Relaxed structures: NaCl

In NaCl, every Na atom was replaced by Li, K or Ag. Each began in the structure of NaCl, and the atoms and the lattice relaxed within its symmetry.

AgCl (Fm-3m), held on the lattice of NaCl, relaxed in PBE (VASP):
{"group": "Fm-3m", "cell": {"a": 5.693}, "sites": [["Ag", "4a", 0, 0, 0], ["Cl", "4b", 0, 0, 0.5]]}
